Relaxed structures: Fe

The crystal structure of Fe was changed from bcc to hcp, fcc or Fmmm. The composition was held, and the atoms and the lattice relaxed within each structure's symmetry.

Fe (P63/mmc), relaxed in LDA (VASP):
{"group": "P6_3/mmc", "cell": {"a": 2.409, "c": 3.808}, "sites": [["Fe", "2c", "1/3", "2/3", 0.25]]}
